Crystal record: Ti6CSb2 (Fm-3m)

The starting structure is a calculated one from the Alexandria database (agm005776413).

We optimised the atoms and lattice with plane-wave PBEsol, keeping the symmetry. We then ran the hybrid HSE06 on the result. For comparison we relaxed it with the machine-learned potential PET-OMat-S.

Computing times, on virtual CPUs of a shared AMD EPYC server
Method | k-points | One run
PBEsol | 7×7×7 | 28 s on 1 CPU
r2SCAN | 7×7×7 | 26 s on 1 CPU
HSE06 | 7×7×7 | 42 s on 8 CPUs
HISS | 7×7×7 | 35 s on 8 CPUs
PET-OMat-S | n/a | under 1 s on 1 CPU
One run is the wall time to compute the 9-atom cell from scratch, at fixed geometry with those k-points, plus any analysis of its bands, orbitals and charges, which differs between methods.

The formation energy's elemental references include diamond-cubic C. HSE06 tends to make a metal's bands too wide and its moments too large, so a GGA is often nearer to measurement. The density of states is a broadened average over interpolated bands, and can be 20% or more from the value at the Fermi level itself.

Formation energy (eV/atom): PBEsol gives −0.562, PET-OMat-S gives −0.501
Volume per atom (Å³): PBEsol gives 15.72, PET-OMat-S gives 16.33
Bulk modulus (GPa): PBEsol gives 144, PET-OMat-S gives 128
Density of states at E_F (states/eV per atom): PBEsol gives 0.99, HSE06 gives 0.71
Shear modulus (GPa): PBEsol gives 29, PET-OMat-S gives 36
Highest phonon at Γ (cm⁻¹): PBEsol gives 596, PET-OMat-S gives 566

It has no band gap in PBEsol, and the states at the Fermi level are mainly Ti d. It has none in HSE06 or HISS either.

At 0 K, PBEsol finds no imaginary vibration at the zone centre.

The crystal is cubic (Fm-3m). Its primitive cell in extended XYZ format, in Å:
9
Lattice="-2.9244 2.9244 4.1355 2.9244 -2.9244 4.1355 2.9244 2.9244 -4.1355" pbc="T T T"
C 0 0 0
Ti 0 0 2.11
Ti 0 0 6.161
Ti 1.492 1.492 0
Ti 1.433 1.433 4.135
Ti 1.433 -1.433 4.135
Ti -1.433 1.433 4.135
Sb 0 2.924 2.068
Sb 2.924 0 2.068